Relaxed structures: In7GaAs4Sb4

In In7GaAs4Sb4, every Sb atom was replaced by P or Bi. Each began in the structure of In7GaAs4Sb4, and the atoms and the lattice relaxed within its symmetry.

In7GaAs4Sb4 (Pm), relaxed in PBEsol (VASP):
{"group": "Pm", "cell": {"a": 7.661, "b": 4.422, "c": 14.698, "beta": 100.13}, "sites": [["As", "1a", 0.1734, 0, 0.5519], ["As", "1a", 0.4337, 0, 0.3089], ["As", "1a", 0.6877, 0, 0.0673], ["As", "1b", 0.1907, 0.5, 0.0672], ["Ga", "1b", 0.0112, 0.5, 0.5017], ["In", "1a", 0.0048, 0, 0.0126], ["In", "1a", 0.2446, 0, 0.7352], ["In", "1a", 0.4851, 0, 0.4917], ["In", "1a", 0.7397, 0, 0.2508], ["In", "1b", 0.2601, 0.5, 0.2485], ["In", "1b", 0.5021, 0.5, 0.0087], ["In", "1b", 0.7493, 0.5, 0.7489], ["Sb", "1a", 0.9447, 0, 0.818], ["Sb", "1b", 0.4328, 0.5, 0.8132], ["Sb", "1b", 0.6967, 0.5, 0.5563], ["Sb", "1b", 0.9435, 0.5, 0.3191]]}

In7GaAs4P4 (Pm), relaxed in PBEsol (VASP):
{"group": "Pm", "cell": {"a": 7.261, "b": 4.197, "c": 13.901, "beta": 99.98}, "sites": [["As", "1a", 0.1708, 0, 0.5562], ["As", "1a", 0.4383, 0, 0.3148], ["As", "1a", 0.69, 0, 0.0647], ["As", "1b", 0.1858, 0.5, 0.0627], ["Ga", "1b", 0.9929, 0.5, 0.499], ["In", "1a", 0.2483, 0, 0.7488], ["In", "1a", 0.5079, 0, 0.5049], ["In", "1a", 0.7602, 0, 0.2566], ["In", "1a", 0.9973, 0, 0.9937], ["In", "1b", 0.2405, 0.5, 0.2546], ["In", "1b", 0.4992, 0.5, 0.9951], ["In", "1b", 0.7531, 0.5, 0.747], ["P", "1a", 0.9362, 0, 0.8091], ["P", "1b", 0.4384, 0.5, 0.808], ["P", "1b", 0.7027, 0.5, 0.5604], ["P", "1b", 0.9383, 0.5, 0.3246]]}

In7GaAs4Bi4 (Pm), relaxed in PBEsol (VASP):
{"group": "Pm", "cell": {"a": 7.78, "b": 4.471, "c": 14.987, "beta": 100.04}, "sites": [["As", "1a", 0.1756, 0, 0.5485], ["As", "1a", 0.4319, 0, 0.3068], ["As", "1a", 0.6876, 0, 0.0678], ["As", "1b", 0.1911, 0.5, 0.069], ["Bi", "1a", 0.9509, 0, 0.8206], ["Bi", "1b", 0.4284, 0.5, 0.8171], ["Bi", "1b", 0.6966, 0.5, 0.5558], ["Bi", "1b", 0.9435, 0.5, 0.3187], ["Ga", "1b", 0.0174, 0.5, 0.5029], ["In", "1a", 0.0071, 0, 0.0179], ["In", "1a", 0.2453, 0, 0.7279], ["In", "1a", 0.4806, 0, 0.4865], ["In", "1a", 0.7334, 0, 0.2486], ["In", "1b", 0.2628, 0.5, 0.2473], ["In", "1b", 0.5024, 0.5, 0.0151], ["In", "1b", 0.7454, 0.5, 0.7495]]}

In7GaAs4Bi4 (Pm), held on the lattice of In7GaAs4Sb4, relaxed in r2SCAN (VASP):
{"group": "Pm", "cell": {"a": 7.7, "b": 4.439, "c": 14.762, "beta": 100.09}, "sites": [["As", "1a", 0.1744, 0, 0.5479], ["As", "1a", 0.4316, 0, 0.3066], ["As", "1a", 0.6875, 0, 0.0673], ["As", "1b", 0.1911, 0.5, 0.0689], ["Bi", "1a", 0.9506, 0, 0.8204], ["Bi", "1b", 0.4277, 0.5, 0.8163], ["Bi", "1b", 0.6967, 0.5, 0.5558], ["Bi", "1b", 0.9431, 0.5, 0.3187], ["Ga", "1b", 0.0176, 0.5, 0.5034], ["In", "1a", 0.0075, 0, 0.0176], ["In", "1a", 0.2451, 0, 0.728], ["In", "1a", 0.4812, 0, 0.4874], ["In", "1a", 0.7337, 0, 0.2488], ["In", "1b", 0.2632, 0.5, 0.248], ["In", "1b", 0.5027, 0.5, 0.0142], ["In", "1b", 0.7463, 0.5, 0.7506]]}

In7GaAs4Bi4 (Pm), held on the lattice of In7GaAs4Sb4, relaxed in PBEsol (VASP):
{"group": "Pm", "cell": {"a": 7.661, "b": 4.422, "c": 14.698, "beta": 100.13}, "sites": [["As", "1a", 0.1751, 0, 0.5462], ["As", "1a", 0.4321, 0, 0.3058], ["As", "1a", 0.6891, 0, 0.066], ["As", "1b", 0.1908, 0.5, 0.0688], ["Bi", "1a", 0.9517, 0, 0.8195], ["Bi", "1b", 0.4233, 0.5, 0.8183], ["Bi", "1b", 0.6965, 0.5, 0.5574], ["Bi", "1b", 0.9424, 0.5, 0.3194], ["Ga", "1b", 0.0172, 0.5, 0.5044], ["In", "1a", 0.0091, 0, 0.017], ["In", "1a", 0.2465, 0, 0.726], ["In", "1a", 0.4831, 0, 0.4864], ["In", "1a", 0.7345, 0, 0.2477], ["In", "1b", 0.2624, 0.5, 0.2483], ["In", "1b", 0.5034, 0.5, 0.0164], ["In", "1b", 0.7428, 0.5, 0.7524]]}
